Relaxed structures from a DFT study of Si (Fd-3m) with Ga on 1.56% of the Si sites (7.7×10²⁰ cm⁻³); periodic array of neutral dopants, at the undoped r2SCAN lattice

They can include metastable forms, forms that only their symmetry keeps from distorting, and reference structures, such as a clean host or a free molecule. Many lattices were held, and may come from another functional.

A doped cell (1 Ga and 63 Si atoms), relaxed in r2SCAN on the undoped crystal's lattice:
64
Lattice="10.8887 0 0 0 10.8887 0 0 0 10.8887" pbc="T T T"
Si 0.681 0.695 0.681
Si 6.13 0.672 0.682
Si 3.393 3.408 0.682
Si 8.848 3.403 0.677
Si 0.684 6.128 0.676
Si 6.124 6.127 0.677
Si 3.417 8.848 0.681
Si 8.849 8.852 0.677
Si 4.763 2.042 2.035
Si 10.206 2.041 2.044
Si 2.045 4.771 2.045
Si 7.485 4.764 2.039
Si 4.762 7.485 2.044
Si 10.211 7.49 2.038
Si 2.045 10.212 2.034
Si 7.492 10.213 2.044
Si 3.404 0.682 3.401
Si 8.849 0.682 3.401
Si 0.684 3.403 3.401
Si 6.124 3.402 3.402
Si 3.404 6.127 3.401
Si 8.848 6.127 3.401
Si 0.684 8.852 3.4
Si 6.124 8.851 3.401
Si 2.045 2.042 4.767
Si 7.492 2.041 4.758
Si 4.762 4.771 4.758
Si 10.21 4.765 4.763
Si 2.046 7.484 4.757
Si 7.486 7.49 4.764
Si 4.764 10.212 4.768
Si 10.206 10.213 4.758
Si 0.68 0.672 6.12
Si 6.129 0.694 6.121
Si 3.416 3.408 6.12
Si 8.849 3.402 6.125
Si 0.684 6.127 6.125
Si 6.124 6.127 6.125
Si 3.393 8.847 6.12
Si 8.849 8.851 6.126
Si 10.215 2.042 7.486
Si 4.781 2.059 7.469
Si 2.045 4.761 7.486
Si 7.493 4.771 7.486
Si 4.764 7.494 7.486
Si 10.206 7.484 7.487
Si 2.03 10.197 7.469
Si 7.482 10.212 7.486
Ga 3.404 0.683 8.846
Si 8.849 0.682 8.845
Si 6.129 3.409 8.833
Si 3.404 6.128 8.846
Si 8.848 6.127 8.845
Si 0.68 8.848 8.833
Si 0.679 3.408 8.857
Si 6.13 8.847 8.857
Si 7.482 2.042 10.205
Si 2.03 2.059 10.22
Si 4.764 4.76 10.205
Si 10.205 4.771 10.204
Si 2.045 7.495 10.205
Si 7.492 7.484 10.204
Si 4.781 10.197 10.22
Si 10.216 10.213 10.204
